Relaxed structures: Ti4CoZn3

One point defect at a time was put into Ti4CoZn3: Ti vacancy (next to 4 Co, 6 Ti and 4 Zn); Co vacancy; Co-on-Zn antisite (next to 8 Ti and 6 Zn). The perfect cell has 32 atoms. Its lattice was held, and the atoms relaxed.

A neutral Ti vacancy (next to 4 Co, 6 Ti and 4 Zn) in Ti4CoZn3 (P4/mmm), 32-atom cell, relaxed in r2SCAN:
{"group": "I4mm", "cell": {"a": 6.106, "c": 25.054}, "sites": [["Co", "8c", 0.2195, 0.2195, 0.4981], ["Ti", "2a", 0, 0, 0.1858], ["Ti", "2a", 0, 0, 0.3184], ["Ti", "2a", 0, 0, 0.4366], ["Ti", "2a", 0, 0, 0.56], ["Ti", "2a", 0, 0, 0.6781], ["Ti", "2a", 0, 0, 0.811], ["Ti", "2a", 0, 0, 0.9968], ["Ti", "4b", 0, 0.5, 0.0515], ["Ti", "4b", 0, 0.5, 0.1794], ["Ti", "4b", 0, 0.5, 0.317], ["Ti", "4b", 0, 0.5, 0.4449], ["Zn", "8c", 0.2207, 0.2207, 0.1116], ["Zn", "8c", 0.2209, 0.2209, 0.8849], ["Zn", "8c", 0.2497, 0.2497, 0.7482]]}

A neutral Ti vacancy (next to 4 Co, 6 Ti and 4 Zn) in Ti4CoZn3 (P4/mmm), 32-atom cell, relaxed in PBEsol:
{"group": "I4mm", "cell": {"a": 6.039, "c": 25.128}, "sites": [["Co", "8c", 0.219, 0.219, 0.4982], ["Ti", "2a", 0, 0, 0.1852], ["Ti", "2a", 0, 0, 0.3188], ["Ti", "2a", 0, 0, 0.4362], ["Ti", "2a", 0, 0, 0.5602], ["Ti", "2a", 0, 0, 0.6776], ["Ti", "2a", 0, 0, 0.8113], ["Ti", "2a", 0, 0, 0.9981], ["Ti", "4b", 0, 0.5, 0.0509], ["Ti", "4b", 0, 0.5, 0.1791], ["Ti", "4b", 0, 0.5, 0.3173], ["Ti", "4b", 0, 0.5, 0.4455], ["Zn", "8c", 0.2204, 0.2204, 0.1111], ["Zn", "8c", 0.2204, 0.2204, 0.8853], ["Zn", "8c", 0.25, 0.25, 0.7482]]}

A neutral Ti vacancy (next to 4 Co, 6 Ti and 4 Zn) in Ti4CoZn3 (P4/mmm), 32-atom cell, relaxed in r2SCAN+rVV10:
{"group": "I4mm", "cell": {"a": 6.091, "c": 24.948}, "sites": [["Co", "8c", 0.2197, 0.2197, 0.4981], ["Ti", "2a", 0, 0, 0.1861], ["Ti", "2a", 0, 0, 0.3186], ["Ti", "2a", 0, 0, 0.4364], ["Ti", "2a", 0, 0, 0.5604], ["Ti", "2a", 0, 0, 0.6781], ["Ti", "2a", 0, 0, 0.8111], ["Ti", "2a", 0, 0, 0.9955], ["Ti", "4b", 0, 0.5, 0.0517], ["Ti", "4b", 0, 0.5, 0.1794], ["Ti", "4b", 0, 0.5, 0.317], ["Ti", "4b", 0, 0.5, 0.4448], ["Zn", "8c", 0.2201, 0.2201, 0.1116], ["Zn", "8c", 0.2206, 0.2206, 0.8851], ["Zn", "8c", 0.2495, 0.2495, 0.7483]]}

A neutral Co vacancy in Ti4CoZn3 (P4/mmm), 32-atom cell, relaxed in r2SCAN:
{"group": "I4/mmm", "cell": {"a": 6.106, "c": 25.054}, "sites": [["Co", "2b", 0, 0, 0.5], ["Co", "4c", 0, 0.5, 0], ["Ti", "16m", 0.2455, 0.2455, 0.0552], ["Ti", "16m", 0.2481, 0.2481, 0.315], ["Zn", "4d", 0, 0.5, 0.25], ["Zn", "4e", 0, 0, 0.1214], ["Zn", "4e", 0, 0, 0.249], ["Zn", "4e", 0, 0, 0.3811], ["Zn", "8g", 0, 0.5, 0.1201]]}

A neutral Co vacancy in Ti4CoZn3 (P4/mmm), 32-atom cell, relaxed in PBEsol:
{"group": "I4/mmm", "cell": {"a": 6.039, "c": 25.128}, "sites": [["Co", "2a", 0, 0, 0], ["Co", "4c", 0, 0.5, 0], ["Ti", "16m", 0.245, 0.245, 0.4454], ["Ti", "16m", 0.2476, 0.2476, 0.1847], ["Zn", "4d", 0, 0.5, 0.25], ["Zn", "4e", 0, 0, 0.1182], ["Zn", "4e", 0, 0, 0.2512], ["Zn", "4e", 0, 0, 0.3788], ["Zn", "8g", 0, 0.5, 0.1197]]}

A neutral Co vacancy in Ti4CoZn3 (P4/mmm), 32-atom cell, relaxed in r2SCAN+rVV10:
{"group": "I4/mmm", "cell": {"a": 6.091, "c": 24.948}, "sites": [["Co", "2a", 0, 0, 0], ["Co", "4c", 0, 0.5, 0], ["Ti", "16m", 0.2451, 0.2451, 0.4447], ["Ti", "16m", 0.2478, 0.2478, 0.185], ["Zn", "4d", 0, 0.5, 0.25], ["Zn", "4e", 0, 0, 0.1187], ["Zn", "4e", 0, 0, 0.2512], ["Zn", "4e", 0, 0, 0.3784], ["Zn", "8g", 0, 0.5, 0.1202]]}

A neutral Co-on-Zn antisite (next to 8 Ti and 6 Zn) in Ti4CoZn3 (P4/mmm), 32-atom cell, spin-polarized, relaxed in r2SCAN:
{"group": "I4/mmm", "cell": {"a": 6.106, "c": 25.054}, "sites": [["Co", "2b", 0, 0, 0.5], ["Co", "4d", 0, 0.5, 0.25], ["Co", "4e", 0, 0, 0.2514], ["Ti", "16m", 0.2442, 0.2442, 0.4372], ["Ti", "16m", 0.2479, 0.2479, 0.1928], ["Zn", "2a", 0, 0, 0], ["Zn", "4c", 0, 0.5, 0], ["Zn", "4e", 0, 0, 0.1258], ["Zn", "4e", 0, 0, 0.3698], ["Zn", "8g", 0, 0.5, 0.1284]]}

A neutral Co-on-Zn antisite (next to 8 Ti and 6 Zn) in Ti4CoZn3 (P4/mmm), 32-atom cell, spin-polarized, relaxed in PBEsol (doubtful):
{"group": "I4/mmm", "cell": {"a": 6.039, "c": 25.128}, "sites": [["Co", "2b", 0, 0, 0.5], ["Co", "4d", 0, 0.5, 0.25], ["Co", "4e", 0, 0, 0.2539], ["Ti", "16m", 0.2431, 0.2431, 0.4373], ["Ti", "16m", 0.2462, 0.2462, 0.1934], ["Zn", "2a", 0, 0, 0], ["Zn", "4c", 0, 0.5, 0], ["Zn", "4e", 0, 0, 0.124], ["Zn", "4e", 0, 0, 0.3688], ["Zn", "8g", 0, 0.5, 0.128]]}

A neutral Co-on-Zn antisite (next to 8 Ti and 6 Zn) in Ti4CoZn3 (P4/mmm), 32-atom cell, spin-polarized, relaxed in r2SCAN+rVV10:
{"group": "I4/mmm", "cell": {"a": 6.091, "c": 24.948}, "sites": [["Co", "2b", 0, 0, 0.5], ["Co", "4d", 0, 0.5, 0.25], ["Co", "4e", 0, 0, 0.2513], ["Ti", "16m", 0.2444, 0.2444, 0.4372], ["Ti", "16m", 0.2479, 0.2479, 0.1926], ["Zn", "2a", 0, 0, 0], ["Zn", "4c", 0, 0.5, 0], ["Zn", "4e", 0, 0, 0.1258], ["Zn", "4e", 0, 0, 0.37], ["Zn", "8g", 0, 0.5, 0.1283]]}
